Zr4NbN5 (R-3m)

Zr4NbN5 was built from Ti4NbN5 (R-3m; itself made from TiN by substitution) by replacing Ti by Zr.

We optimised the atoms and lattice with plane-wave PBEsol in VASP, keeping the symmetry. For comparison we relaxed it with the machine-learned potential MACE-MPA-0 and r2SCAN (our DFT code).

Computing times, on virtual CPUs of a shared Intel Xeon (Granite Rapids) server
Method | k-points | One run
PBEsol (VASP) | 13×13×13 | not given
r2SCAN (our DFT code) | 13×13×13 | 86 s on 2 CPUs
MACE-MPA-0 | n/a | under 1 s on 1 CPU
One run is the wall time to compute the 10-atom cell from scratch, at fixed geometry with those k-points, plus any analysis of its bands, orbitals and charges, which differs between methods.

The density of states is a broadened average over interpolated bands, and can be 20% or more from the value at the Fermi level itself.

The crystal is trigonal, R-3m (No. 166, hexagonal axes), with a = 3.198 Å, c = 39.040 Å. Its sites are N 6c (0, 0, 0.3017), 6c (0, 0, 0.0986), 3b (0, 0, 1/2); Zr 6c (0, 0, 0.3982), 6c (0, 0, 0.2004); Nb 3a (0, 0, 0).

At 0 K, MACE-MPA-0 finds it unstable, with imaginary vibration in a supercell of 40 atoms (down to 86i cm⁻¹).

Property | PBEsol | MACE-MPA-0 | r2SCAN
Formation energy (eV/atom) | −1.820 | −1.594 | −1.779
Volume per atom (Å³) | 11.52 | 11.98 | 11.77
Bulk modulus (GPa) | n/a | 260 | n/a
Density of states at E_F (states/eV per atom) | 0.36 | n/a | 0.36

It has no band gap in PBEsol, and the states at the Fermi level are mainly Zr d and Nb d.